Relaxed structures: Cu4Si

A uniaxial stress strained Cu4Si along [001]. Positive strain is tensile. The atoms and the rest of the lattice relaxed, so that the only stress is the imposed one.

Cu4Si (I4/m), relaxed in optB88-vdW (VASP):
{"group": "I4/m", "cell": {"a": 5.693, "c": 3.735}, "sites": [["Cu", "8h", 0.1087, 0.6978, 0.5], ["Si", "2a", 0, 0, 0]]}

Cu4Si (I4/m), relaxed in r2SCAN+rVV10 (our DFT code):
{"group": "I4/m", "cell": {"a": 5.598, "c": 3.652}, "sites": [["Cu", "8h", 0.1076, 0.6988, 0.5], ["Si", "2a", 0, 0, 0]]}

Cu4Si (I4/m), relaxed in OFR2 (VASP):
{"group": "I4/m", "cell": {"a": 5.608, "c": 3.652}, "sites": [["Cu", "8h", 0.1075, 0.6987, 0.5], ["Si", "2a", 0, 0, 0]]}

Cu4Si (I4/m), relaxed in HISS (our DFT code):
{"group": "I4/m", "cell": {"a": 5.644, "c": 3.731}, "sites": [["Cu", "8h", 0.1104, 0.6997, 0.5], ["Si", "2a", 0, 0, 0]]}

Cu4Si (I4/m), +0.75% uniaxial strain along [001], relaxed in r2SCAN (our DFT code):
{"group": "I4/m", "cell": {"a": 5.601, "c": 3.695}, "sites": [["Cu", "8h", 0.1084, 0.6987, 0.5], ["Si", "2a", 0, 0, 0]]}

Cu4Si (I4/m), +0.75% uniaxial strain along [001], relaxed in PBEsol (our DFT code):
{"group": "I4/m", "cell": {"a": 5.593, "c": 3.673}, "sites": [["Cu", "8h", 0.1077, 0.6985, 0.5], ["Si", "2a", 0, 0, 0]]}

Cu4Si (I4/m), +0.75% uniaxial strain along [001], relaxed in optB88-vdW (VASP):
{"group": "I4/m", "cell": {"a": 5.678, "c": 3.764}, "sites": [["Cu", "8h", 0.1092, 0.6976, 0.5], ["Si", "2a", 0, 0, 0]]}

Cu4Si (I4/m), +0.75% uniaxial strain along [001], relaxed in r2SCAN+rVV10 (our DFT code):
{"group": "I4/m", "cell": {"a": 5.583, "c": 3.68}, "sites": [["Cu", "8h", 0.108, 0.6987, 0.5], ["Si", "2a", 0, 0, 0]]}

Cu4Si (I4/m), +0.75% uniaxial strain along [001], relaxed in OFR2 (VASP):
{"group": "I4/m", "cell": {"a": 5.592, "c": 3.679}, "sites": [["Cu", "8h", 0.1079, 0.6985, 0.5], ["Si", "2a", 0, 0, 0]]}

Cu4Si (I4/m), +0.75% uniaxial strain along [001], relaxed in HISS (our DFT code):
{"group": "I4/m", "cell": {"a": 5.631, "c": 3.759}, "sites": [["Cu", "8h", 0.1109, 0.6995, 0.5], ["Si", "2a", 0, 0, 0]]}

Cu4Si (I4/m), +0.75% uniaxial strain along [001], relaxed in HSE06 (our DFT code):
{"group": "I4/m", "cell": {"a": 5.651, "c": 3.762}, "sites": [["Cu", "8h", 0.1102, 0.6991, 0.5], ["Si", "2a", 0, 0, 0]]}

Cu4Si (I4/m), +1.5% uniaxial strain along [001], relaxed in r2SCAN (our DFT code):
{"group": "I4/m", "cell": {"a": 5.586, "c": 3.722}, "sites": [["Cu", "8h", 0.1088, 0.6986, 0.5], ["Si", "2a", 0, 0, 0]]}

Cu4Si (I4/m), +1.5% uniaxial strain along [001], relaxed in PBEsol (our DFT code):
{"group": "I4/m", "cell": {"a": 5.578, "c": 3.7}, "sites": [["Cu", "8h", 0.1081, 0.6983, 0.5], ["Si", "2a", 0, 0, 0]]}

Cu4Si (I4/m), +1.5% uniaxial strain along [001], relaxed in optB88-vdW (VASP):
{"group": "I4/m", "cell": {"a": 5.664, "c": 3.792}, "sites": [["Cu", "8h", 0.1097, 0.6975, 0.5], ["Si", "2a", 0, 0, 0]]}

Cu4Si (I4/m), +1.5% uniaxial strain along [001], relaxed in r2SCAN+rVV10 (our DFT code):
{"group": "I4/m", "cell": {"a": 5.569, "c": 3.707}, "sites": [["Cu", "8h", 0.1084, 0.6986, 0.5], ["Si", "2a", 0, 0, 0]]}

Cu4Si (I4/m), +1.5% uniaxial strain along [001], relaxed in OFR2 (VASP):
{"group": "I4/m", "cell": {"a": 5.578, "c": 3.707}, "sites": [["Cu", "8h", 0.1084, 0.6984, 0.5], ["Si", "2a", 0, 0, 0]]}

Cu4Si (I4/m), +1.5% uniaxial strain along [001], relaxed in HISS (our DFT code):
{"group": "I4/m", "cell": {"a": 5.617, "c": 3.787}, "sites": [["Cu", "8h", 0.1113, 0.6994, 0.5], ["Si", "2a", 0, 0, 0]]}

Cu4Si (I4/m), +1.5% uniaxial strain along [001], relaxed in HSE06 (our DFT code):
{"group": "I4/m", "cell": {"a": 5.638, "c": 3.79}, "sites": [["Cu", "8h", 0.1107, 0.6989, 0.5], ["Si", "2a", 0, 0, 0]]}

Cu4Si (I4/m), +2.25% uniaxial strain along [001], relaxed in r2SCAN (our DFT code):
{"group": "I4/m", "cell": {"a": 5.574, "c": 3.75}, "sites": [["Cu", "8h", 0.1092, 0.6985, 0.5], ["Si", "2a", 0, 0, 0]]}

Cu4Si (I4/m), +2.25% uniaxial strain along [001], relaxed in PBEsol (our DFT code):
{"group": "I4/m", "cell": {"a": 5.564, "c": 3.728}, "sites": [["Cu", "8h", 0.1086, 0.6982, 0.5], ["Si", "2a", 0, 0, 0]]}

Cu4Si (I4/m), +2.25% uniaxial strain along [001], relaxed in optB88-vdW (VASP):
{"group": "I4/m", "cell": {"a": 5.65, "c": 3.82}, "sites": [["Cu", "8h", 0.1101, 0.6973, 0.5], ["Si", "2a", 0, 0, 0]]}

Cu4Si (I4/m), +2.25% uniaxial strain along [001], relaxed in r2SCAN+rVV10 (our DFT code):
{"group": "I4/m", "cell": {"a": 5.556, "c": 3.734}, "sites": [["Cu", "8h", 0.1088, 0.6985, 0.5], ["Si", "2a", 0, 0, 0]]}

Cu4Si (I4/m), +2.25% uniaxial strain along [001], relaxed in OFR2 (VASP):
{"group": "I4/m", "cell": {"a": 5.564, "c": 3.734}, "sites": [["Cu", "8h", 0.1089, 0.6982, 0.5], ["Si", "2a", 0, 0, 0]]}

Cu4Si (I4/m), +2.25% uniaxial strain along [001], relaxed in HISS (our DFT code):
{"group": "I4/m", "cell": {"a": 5.603, "c": 3.815}, "sites": [["Cu", "8h", 0.1117, 0.6993, 0.5], ["Si", "2a", 0, 0, 0]]}

Cu4Si (I4/m), +2.25% uniaxial strain along [001], relaxed in HSE06 (our DFT code):
{"group": "I4/m", "cell": {"a": 5.624, "c": 3.818}, "sites": [["Cu", "8h", 0.1111, 0.6988, 0.5], ["Si", "2a", 0, 0, 0]]}

Cu4Si (I4/m), +2.25% uniaxial strain along [001], relaxed in LDA (SIESTA):
{"group": "I4/m", "cell": {"a": 5.502, "c": 3.687}, "sites": [["Cu", "8h", 0.1071, 0.6977, 0.5], ["Si", "2a", 0, 0, 0]]}

Cu4Si (I4/m), +2.25% uniaxial strain along [001], other dimensions held, relaxed in r2SCAN (our DFT code):
{"group": "I4/m", "cell": {"a": 5.616, "c": 3.75}, "sites": [["Cu", "8h", 0.1093, 0.6984, 0.5], ["Si", "2a", 0, 0, 0]]}

Cu4Si (I4/m), +2.25% uniaxial strain along [001], other dimensions held, relaxed in PBEsol (our DFT code):
{"group": "I4/m", "cell": {"a": 5.608, "c": 3.728}, "sites": [["Cu", "8h", 0.1086, 0.6982, 0.5], ["Si", "2a", 0, 0, 0]]}

Cu4Si (I4/m), +2.25% uniaxial strain along [001], other dimensions held, relaxed in optB88-vdW (VASP):
{"group": "I4/m", "cell": {"a": 5.694, "c": 3.82}, "sites": [["Cu", "8h", 0.1102, 0.6972, 0.5], ["Si", "2a", 0, 0, 0]]}

Cu4Si (I4/m), +2.25% uniaxial strain along [001], other dimensions held, relaxed in r2SCAN+rVV10 (our DFT code):
{"group": "I4/m", "cell": {"a": 5.598, "c": 3.734}, "sites": [["Cu", "8h", 0.1089, 0.6984, 0.5], ["Si", "2a", 0, 0, 0]]}

Cu4Si (I4/m), +2.25% uniaxial strain along [001], other dimensions held, relaxed in OFR2 (VASP):
{"group": "I4/m", "cell": {"a": 5.608, "c": 3.734}, "sites": [["Cu", "8h", 0.1089, 0.6982, 0.5], ["Si", "2a", 0, 0, 0]]}

Cu4Si (I4/m), +2.25% uniaxial strain along [001], other dimensions held, relaxed in HISS (our DFT code):
{"group": "I4/m", "cell": {"a": 5.644, "c": 3.815}, "sites": [["Cu", "8h", 0.1119, 0.6994, 0.5], ["Si", "2a", 0, 0, 0]]}

Cu4Si (I4/m), +2.25% uniaxial strain along [001], other dimensions held, relaxed in HSE06 (our DFT code):
{"group": "I4/m", "cell": {"a": 5.664, "c": 3.818}, "sites": [["Cu", "8h", 0.1113, 0.6989, 0.5], ["Si", "2a", 0, 0, 0]]}
